Relaxed structures: MoO2

Films of MoO2 with (001) faces were cut to different thicknesses. Each has the bulk's composition, and bare surfaces. The in-plane lattice was held at the bulk's, and all atoms relaxed.

The (001) surface of MoO2 (P42/mnm), 4.8 Å film, relaxed in PBE (Quantum ESPRESSO):
9
Lattice="4.6675 0 0 0 4.6675 0 0 0 16.2001" pbc="T T F"
O 3.665 1.003 6.712
O 1.003 3.665 6.712
Mo 2.334 2.334 6.861
Mo 0 0 8.1
O 1.318 1.318 8.1
O 3.349 3.349 8.1
Mo 2.334 2.334 9.339
O 3.665 1.003 9.488
O 1.003 3.665 9.488

The (001) surface of MoO2 (P42/mnm), 6.4 Å film, relaxed in PBE (Quantum ESPRESSO):
12
Lattice="4.6675 0 0 0 4.6675 0 0 0 17.8001" pbc="T T F"
O 3.575 1.092 6.567
O 1.092 3.575 6.567
Mo 2.334 2.334 7.154
Mo 0 0 8.005
O 1.321 1.321 8.381
O 3.347 3.347 8.381
O 3.654 1.013 9.419
O 1.013 3.654 9.419
Mo 2.334 2.334 9.795
Mo 0 0 10.646
O 1.241 1.241 11.233
O 3.426 3.426 11.233

The (001) surface of MoO2 (P42/mnm), 8.0 Å film, relaxed in PBE (Quantum ESPRESSO):
15
Lattice="4.6675 0 0 0 4.6675 0 0 0 19.4002" pbc="T T F"
O 3.644 1.023 6.696
O 1.023 3.644 6.696
Mo 2.334 2.334 7.063
Mo 0 0 7.998
O 1.321 1.321 8.317
O 3.346 3.346 8.317
O 3.769 0.898 9.7
Mo 2.334 2.334 9.7
O 0.898 3.769 9.7
O 1.321 1.321 11.083
O 3.346 3.346 11.083
Mo 0 0 11.402
Mo 2.334 2.334 12.338
O 3.644 1.023 12.704
O 1.023 3.644 12.704
